MgScZnNi (F-43m)

MgScZnNi was modelled from MgScPdNi (F-43m) by replacing Pd by Zn.

Structure relaxed by r2SCAN in a DFT program. Relaxed separately: the hybrid HSE06.

Computing times, on virtual CPUs of a shared AMD EPYC server
Method | k-points | One run
r2SCAN | 10×10×10 | 26 s on 1 CPU
r2SCAN+rVV10 | 10×10×10 | 16 s on 1 CPU
HSE06 | 8×8×8 | 30 s on 4 CPUs
HISS | 8×8×8 | 26 s on 4 CPUs
One run is the wall time to compute the 4-atom cell from scratch, at fixed geometry with those k-points, plus any analysis of its bands, orbitals and charges, which differs between methods.

The properties listed below are for a state with no moment on Ni. The plasma energy is the unscreened one, from the bands' slopes on the Fermi surface, which was sampled on a fine grid of its own, and not on the k-mesh. It is not the plasmon's energy, which is shifted by transitions between bands. Among metals that have been measured, Drude fits to optical data mostly come within 10% of such values for simple and noble metals. They are up to about 40% lower for transition metals and their compounds, and lower still for strongly correlated ones. The resistivity is only the part that phonons cause in a perfect, ordered crystal, by the Boltzmann equation with harmonic phonons and no thermal expansion. In tests, half of 74 compounds measured 1.1 to 2 times r2SCAN's value, or 1.2 to 2.1 times PBEsol's, in part from their defects. A quarter measured more, carbides often several times as much, and a few about a third less than was computed. HSE06 tends to make a metal's bands too wide and its moments too large, so a GGA is often nearer to measurement.

Property | Method and value
Formation energy (eV/atom) | r2SCAN gives −0.291, HSE06 gives −0.282
Volume per atom (Å³) | r2SCAN gives 16.02, HSE06 gives 16.29
Resistivity from phonons at 300 K (mean over directions), in μΩ cm | r2SCAN gives 14.9
Drude plasma energy (mean over directions), in eV | r2SCAN gives 5.49

It has no band gap in r2SCAN, and the states at the Fermi level are mainly Sc d and Ni d. It has none in HSE06 or HISS either.

At 0 K, r2SCAN finds no imaginary vibration in a supercell of 256 atoms.

The crystal is cubic (F-43m). Its primitive cell in POSCAR format:
MgScZnNi
1.0
0 3.1759 3.1759
3.1759 0 3.1759
3.1759 3.1759 0
Mg Sc Ni Zn
1 1 1 1
Direct
0.5 0.5 0.5
0 0 0
0.75 0.75 0.75
0.25 0.25 0.25